Relaxed structures: PdTe

In PdTe, one Te atom in 16 was replaced by P or I. All runs used one cell of 32 atoms, in which the atoms and the lattice relaxed.

P substituting for Te in PdTe (P63/mmc), 1 in 16, relaxed in r2SCAN:
{"group": "P-6m2", "cell": {"a": 8.292, "c": 11.503}, "sites": [["P", "1a", 0, 0, 0], ["Pd", "2h", "1/3", "2/3", 0.1259], ["Pd", "2h", "1/3", "2/3", 0.3772], ["Pd", "6n", 0.292, 0.146, 0.1187], ["Pd", "6n", 0.339, 0.1695, 0.372], ["Te", "1b", 0, 0, 0.5], ["Te", "2i", "2/3", "1/3", 0.2443], ["Te", "3j", 0.0016, 0.5008, 0], ["Te", "3k", 0.5018, 0.0037, 0.5], ["Te", "6n", 0.1671, 0.3342, 0.2524]]}

P substituting for Te in PdTe (P63/mmc), 1 in 16, relaxed in PBEsol:
{"group": "P-6m2", "cell": {"a": 8.245, "c": 11.244}, "sites": [["P", "1a", 0, 0, 0], ["Pd", "2h", "1/3", "2/3", 0.1255], ["Pd", "2h", "1/3", "2/3", 0.3768], ["Pd", "6n", 0.2978, 0.1489, 0.1199], ["Pd", "6n", 0.3385, 0.1693, 0.3724], ["Te", "1b", 0, 0, 0.5], ["Te", "2i", "2/3", "1/3", 0.2418], ["Te", "3j", 0.0003, 0.5001, 0], ["Te", "3k", 0.5018, 0.0036, 0.5], ["Te", "6n", 0.1671, 0.3342, 0.2521]]}

P substituting for Te in PdTe (P63/mmc), 1 in 16, relaxed in HSE06:
{"group": "P-6m2", "cell": {"a": 8.25, "c": 11.401}, "sites": [["P", "1a", 0, 0, 0], ["Pd", "2h", "1/3", "2/3", 0.1257], ["Pd", "2h", "1/3", "2/3", 0.3771], ["Pd", "6n", 0.2949, 0.1474, 0.1196], ["Pd", "6n", 0.3396, 0.1698, 0.3722], ["Te", "1b", 0, 0, 0.5], ["Te", "2i", "2/3", "1/3", 0.2413], ["Te", "3j", 0.0014, 0.5007, 0], ["Te", "3k", 0.5021, 0.0043, 0.5], ["Te", "6n", 0.1672, 0.3343, 0.2525]]}

I substituting for Te in PdTe (P63/mmc), 1 in 16, relaxed in r2SCAN:
{"group": "P-6m2", "cell": {"a": 8.374, "c": 11.537}, "sites": [["I", "1a", 0, 0, 0], ["Pd", "2h", "1/3", "2/3", 0.1242], ["Pd", "2h", "1/3", "2/3", 0.3746], ["Pd", "6n", 0.3315, 0.1658, 0.3758], ["Pd", "6n", 0.3494, 0.1747, 0.1281], ["Te", "1b", 0, 0, 0.5], ["Te", "2i", "2/3", "1/3", 0.256], ["Te", "3j", 0.5009, 0.0018, 0], ["Te", "3k", 0.0012, 0.5006, 0.5], ["Te", "6n", 0.1676, 0.3351, 0.2514]]}

I substituting for Te in PdTe (P63/mmc), 1 in 16, relaxed in PBEsol:
{"group": "P-6m2", "cell": {"a": 8.326, "c": 11.266}, "sites": [["I", "1a", 0, 0, 0], ["Pd", "2h", "1/3", "2/3", 0.1246], ["Pd", "2h", "1/3", "2/3", 0.3744], ["Pd", "6n", 0.3318, 0.1659, 0.3756], ["Pd", "6n", 0.3447, 0.1723, 0.127], ["Te", "1b", 0, 0, 0.5], ["Te", "2i", "2/3", "1/3", 0.2546], ["Te", "3j", 0.5005, 0.0009, 0], ["Te", "3k", 0.0009, 0.5004, 0.5], ["Te", "6n", 0.1672, 0.3344, 0.2509]]}

I substituting for Te in PdTe (P63/mmc), 1 in 16, relaxed in HSE06:
{"group": "P-6m2", "cell": {"a": 8.33, "c": 11.452}, "sites": [["I", "1a", 0, 0, 0], ["Pd", "2h", "1/3", "2/3", 0.1244], ["Pd", "2h", "1/3", "2/3", 0.3745], ["Pd", "6n", 0.3315, 0.1658, 0.3758], ["Pd", "6n", 0.3489, 0.1745, 0.1277], ["Te", "1b", 0, 0, 0.5], ["Te", "2i", "2/3", "1/3", 0.2568], ["Te", "3j", 0.5009, 0.0017, 0], ["Te", "3k", 0.0016, 0.5008, 0.5], ["Te", "6n", 0.1677, 0.3353, 0.2516]]}
